Relaxed structures: Cd6SSe4Te

Films of Cd6SSe4Te with (100) faces were cut to different thicknesses. Each has the bulk's composition, and bare surfaces. Indices refer to the conventional cell of the ordered crystal (C2). The in-plane lattice was held at the bulk's, and all atoms relaxed.

Cd6SSe4Te (C2), relaxed in PBEsol:
{"group": "C2", "cell": {"a": 13.638, "b": 6.103, "c": 8.64, "beta": 108.41}, "sites": [["Cd", "4c", 0.002, 0.9964, 0.2671], ["Cd", "4c", 0.1616, 0.4862, 0.5797], ["Cd", "4c", 0.1736, 0.5181, 0.087], ["S", "2b", 0, 0.2486, 0.5], ["Se", "4c", 0.1656, 0.7504, 0.8255], ["Se", "4c", 0.1687, 0.7491, 0.3411], ["Te", "2a", 0, 0.2509, 0]]}

Cd6SSe4Te (C2), relaxed in r2SCAN:
{"group": "C2", "cell": {"a": 13.761, "b": 6.159, "c": 8.716, "beta": 108.41}, "sites": [["Cd", "4c", 0.0021, 0.996, 0.2671], ["Cd", "4c", 0.1617, 0.4865, 0.5797], ["Cd", "4c", 0.1738, 0.5182, 0.087], ["S", "2b", 0, 0.2486, 0.5], ["Se", "4c", 0.1655, 0.7504, 0.8254], ["Se", "4c", 0.1689, 0.7491, 0.3411], ["Te", "2a", 0, 0.2512, 0]]}

The (100) surface of Cd6SSe4Te (C2), 6.5 Å film, relaxed in HSE06:
12
Lattice="8.7296 0 0 0 6.1687 0 0 0 17.4933" pbc="T T F"
Se 4.452 1.516 6.424
Se 8.629 1.516 6.424
Cd 2.176 0.394 6.913
Cd 6.541 0.099 7.017
Cd 4.503 2.827 8.747
Cd 8.578 2.827 8.747
S 6.541 4.434 8.747
Te 2.176 4.454 8.747
Cd 6.541 0.099 10.476
Cd 2.176 0.394 10.581
Se 4.452 1.516 11.07
Se 8.629 1.516 11.07

The (100) surface of Cd6SSe4Te (C2), 6.5 Å film, relaxed in PBEsol:
12
Lattice="8.6399 0 0 0 6.1032 0 0 0 17.4933" pbc="T T F"
Se 4.41 1.512 6.424
Se 8.537 1.512 6.424
Cd 2.153 0.407 6.97
Cd 6.473 0.108 7.072
Cd 4.458 2.769 8.747
Cd 8.489 2.769 8.747
Te 2.153 4.385 8.747
S 6.473 4.362 8.747
Cd 6.473 0.108 10.422
Cd 2.154 0.407 10.523
Se 4.41 1.512 11.069
Se 8.537 1.512 11.069

The (100) surface of Cd6SSe4Te (C2), 6.5 Å film, relaxed in r2SCAN:
12
Lattice="8.7165 0 0 0 6.1595 0 0 0 17.4933" pbc="T T F"
Se 4.449 1.518 6.416
Se 8.613 1.518 6.416
Cd 2.173 0.409 6.937
Cd 6.531 0.103 7.037
Cd 4.498 2.805 8.747
Cd 8.563 2.805 8.747
Te 2.173 4.438 8.747
S 6.531 4.414 8.747
Cd 6.531 0.103 10.456
Cd 2.173 0.409 10.557
Se 4.449 1.518 11.077
Se 8.613 1.518 11.077

The (100) surface of Cd6SSe4Te (C2), 12.9 Å film, relaxed in HSE06:
24
Lattice="8.7296 0 0 0 6.1687 0 0 0 23.9638" pbc="T T F"
Se 4.475 1.557 6.354
Se 8.603 1.562 6.371
Cd 2.175 0.527 6.933
Cd 6.538 0.183 7.132
Cd 4.504 2.955 8.585
Cd 8.576 2.978 8.593
Te 2.182 4.544 8.692
S 6.533 4.52 8.827
Se 4.402 1.466 10.842
Se 8.678 1.455 10.833
Cd 6.544 6.023 10.953
Cd 2.172 6.158 11.009
Cd 8.713 2.939 13.01
Cd 4.355 3.074 12.955
Se 6.579 4.539 13.131
Se 2.125 4.55 13.122
S 8.724 1.436 15.137
Te 4.346 1.46 15.271
Cd 2.023 6.039 15.379
Cd 6.681 6.063 15.37
Cd 8.719 3.267 16.832
Cd 4.352 3.611 17.031
Se 2.052 4.641 17.61
Se 6.654 4.647 17.593

The (100) surface of Cd6SSe4Te (C2), 12.9 Å film, relaxed in PBEsol:
24
Lattice="8.6399 0 0 0 6.1032 0 0 0 23.9638" pbc="T T F"
Se 4.436 1.546 6.386
Se 8.509 1.553 6.404
Cd 2.153 0.547 7.025
Cd 6.471 0.198 7.23
Cd 4.461 2.91 8.611
Cd 8.486 2.94 8.618
Te 2.162 4.487 8.735
S 6.464 4.459 8.877
Se 4.359 1.448 10.849
Se 8.587 1.435 10.832
Cd 6.476 5.952 10.973
Cd 2.151 6.092 11.023
Cd 4.309 3.041 12.941
Cd 8.624 2.901 12.991
Se 2.101 4.499 13.115
Se 6.513 4.486 13.132
S 8.636 1.408 15.087
Te 4.299 1.436 15.229
Cd 6.614 5.991 15.346
Cd 2 5.961 15.353
Cd 8.629 3.25 16.734
Cd 4.307 3.598 16.939
Se 2.025 4.598 17.578
Se 6.591 4.604 17.559

The (100) surface of Cd6SSe4Te (C2), 12.9 Å film, relaxed in r2SCAN:
24
Lattice="8.7165 0 0 0 6.1595 0 0 0 23.9638" pbc="T T F"
Se 4.474 1.557 6.35
Se 8.586 1.563 6.368
Cd 2.172 0.551 6.965
Cd 6.528 0.193 7.168
Cd 4.501 2.941 8.585
Cd 8.561 2.969 8.592
Te 2.18 4.534 8.697
S 6.523 4.507 8.845
Se 8.663 1.447 10.826
Se 4.397 1.46 10.84
Cd 6.534 6.009 10.965
Cd 2.17 6.146 11.014
Cd 4.347 3.067 12.949
Cd 8.701 2.929 12.999
Se 2.121 4.539 13.123
Se 6.571 4.527 13.138
S 8.711 1.428 15.118
Te 4.338 1.454 15.267
Cd 2.017 6.021 15.379
Cd 6.674 6.048 15.372
Cd 8.706 3.273 16.795
Cd 4.346 3.631 16.999
Se 2.044 4.637 17.613
Se 6.648 4.643 17.596

The (100) surface of Cd6SSe4Te (C2), 19.4 Å film, relaxed in HSE06:
36
Lattice="8.7296 0 0 0 6.1687 0 0 0 30.4343" pbc="T T F"
Se 4.475 1.591 6.315
Se 8.602 1.604 6.354
Cd 2.175 0.562 6.887
Cd 6.536 0.212 7.087
Cd 4.505 2.979 8.555
Cd 8.577 3.004 8.59
Te 2.182 4.572 8.638
S 6.532 4.549 8.78
Se 4.402 1.496 10.812
Se 8.679 1.5 10.842
Cd 2.166 0.025 10.941
Cd 6.552 6.061 10.89
Cd 4.351 3.12 12.928
Se 6.592 4.547 13.048
Se 2.111 4.564 13.043
Cd 8.715 2.931 13.08
Te 4.352 1.493 15.217
S 8.716 1.477 15.217
Cd 2.03 6.091 15.222
Cd 6.673 6.091 15.212
Cd 8.718 2.931 17.354
Se 2.111 4.547 17.386
Se 6.592 4.564 17.391
Cd 4.352 3.12 17.506
Cd 6.537 0.025 19.493
Cd 2.151 6.061 19.544
Se 0.025 1.5 19.593
Se 4.301 1.496 19.622
S 2.171 4.549 21.654
Cd 0.127 3.004 21.844
Te 6.521 4.572 21.796
Cd 4.199 2.979 21.879
Cd 2.167 0.212 23.348
Cd 6.528 0.562 23.547
Se 0.102 1.604 24.08
Se 4.228 1.591 24.119

The (100) surface of Cd6SSe4Te (C2), 19.4 Å film, relaxed in PBEsol:
36
Lattice="8.6399 0 0 0 6.1032 0 0 0 30.4343" pbc="T T F"
Se 4.437 1.583 6.381
Se 8.507 1.598 6.423
Cd 2.154 0.584 7.011
Cd 6.469 0.227 7.217
Cd 4.461 2.932 8.618
Cd 8.487 2.965 8.653
Te 2.163 4.515 8.707
S 6.463 4.489 8.862
Se 4.359 1.479 10.857
Se 8.589 1.482 10.88
Cd 6.485 5.992 10.939
Cd 2.145 0.025 10.982
Cd 4.305 3.09 12.95
Cd 8.627 2.891 13.103
Se 2.086 4.514 13.063
Se 6.528 4.493 13.076
Te 4.307 1.476 15.217
S 8.627 1.46 15.217
Cd 2.007 6.026 15.22
Cd 6.606 6.026 15.214
Cd 8.627 2.891 17.332
Se 2.086 4.493 17.358
Se 6.528 4.514 17.371
Cd 4.309 3.09 17.484
Cd 6.469 0.025 19.452
Cd 2.129 5.992 19.495
Se 0.025 1.482 19.554
Se 4.255 1.479 19.577
S 2.151 4.489 21.573
Te 6.451 4.515 21.727
Cd 4.153 2.932 21.816
Cd 0.127 2.965 21.781
Cd 2.145 0.227 23.218
Cd 6.46 0.584 23.424
Se 0.107 1.598 24.011
Se 4.177 1.583 24.054

The (100) surface of Cd6SSe4Te (C2), 19.4 Å film, relaxed in r2SCAN:
36
Lattice="8.7165 0 0 0 6.1595 0 0 0 30.4343" pbc="T T F"
Se 4.474 1.594 6.316
Se 8.583 1.608 6.358
Cd 2.172 0.589 6.922
Cd 6.526 0.223 7.126
Cd 4.501 2.965 8.562
Cd 8.562 2.994 8.599
Te 2.181 4.563 8.643
S 6.521 4.537 8.801
Se 4.397 1.492 10.817
Se 8.665 1.495 10.845
Cd 2.164 0.023 10.946
Cd 6.543 6.049 10.903
Cd 4.344 3.117 12.928
Se 2.105 4.554 13.044
Cd 8.703 2.918 13.084
Se 6.586 4.534 13.055
Te 4.345 1.49 15.217
S 8.703 1.472 15.217
Cd 2.026 6.078 15.221
Cd 6.664 6.078 15.214
Cd 8.703 2.918 17.351
Se 2.104 4.534 17.38
Se 6.586 4.554 17.39
Cd 4.347 3.117 17.507
Cd 6.526 0.023 19.488
Cd 2.147 6.049 19.532
Se 0.025 1.495 19.589
Se 4.293 1.492 19.617
S 2.169 4.537 21.633
Cd 0.128 2.994 21.835
Te 6.509 4.563 21.791
Cd 4.189 2.965 21.873
Cd 2.164 0.223 23.308
Cd 6.519 0.589 23.512
Se 0.107 1.608 24.076
Se 4.216 1.594 24.118
